MgZnCd5Te7 (Cm)

MgZnCd5Te7 was built from Mg2Cd5Te7 (Imm2; itself made from CdTe by substitution) by replacing 50% of the Mg by Zn in an ordered pattern.

How was it computed?
Structure relaxed by PBEsol in our DFT code. Also run on that structure: the hybrid HSE06 (VASP).

Computing times, on virtual CPUs of a shared AMD EPYC server
Method | k-points | One run
PBEsol (our DFT code) | 5×5×5 | 2 min on 2 CPUs
r2SCAN (our DFT code) | 5×5×5 | 1.7 min on 2 CPUs
OFR2 (VASP) | 5×5×5 | not given
r2SCAN0 (VASP) | 3×3×3 | not given
HSE06 (VASP) | 3×3×3 | not given
One run is the wall time to compute the 14-atom cell from scratch, at fixed geometry with those k-points, plus any analysis of its bands, orbitals and charges, which differs between methods.

Spin-orbit coupling is left out of the properties listed below, though the crystal holds Te.

Where are the atoms?
The crystal is monoclinic (Cm). Its primitive cell in fractional coordinates:
a, b, c = 4.542, 6.41, 16.386 Å; α, β, γ = 78.71°, 97.97°, 90°
Zn 0.857 0.1403 0.7141
Mg 0.1429 0.8599 0.2859
Cd 0.2887 0.7089 0.5774
Cd 0.4253 0.5728 0.8507
Cd 0.9975 0.0024 0.9951
Cd 0.5718 0.4294 0.1435
Cd 0.7167 0.284 0.4334
Te 0.4988 0.257 0.9976
Te 0.0709 0.6858 0.1419
Te 0.6441 0.1068 0.2881
Te 0.215 0.5419 0.43
Te 0.79 0.9662 0.58
Te 0.3571 0.3624 0.7141
Te 0.9241 0.8322 0.8483

What does the calculation predict?
Property | Method and value
Band gap (eV) | PBEsol gives 0.90, HSE06 gives 1.90
Formation energy (eV/atom) | PBEsol gives −0.442
Volume per atom (Å³) | PBEsol gives 33.08
Bulk modulus (GPa) | PBEsol gives 41

In PBEsol the gap is direct; the valence edge is mainly Te p; the conduction edge is mainly Cd s and Te s. r2SCAN0 typically makes a semiconductor's gap 0.7 eV too wide. The hybrid r2SCAN0 in the program VASP disagrees on the band gap, giving 2.75 eV. Local-orbital vdW-DF2 in the program SIESTA disagrees on the volume per atom, giving 37.13 Å³.

What is known of its stability?
At 0 K, PBEsol finds no imaginary vibration at the zone centre.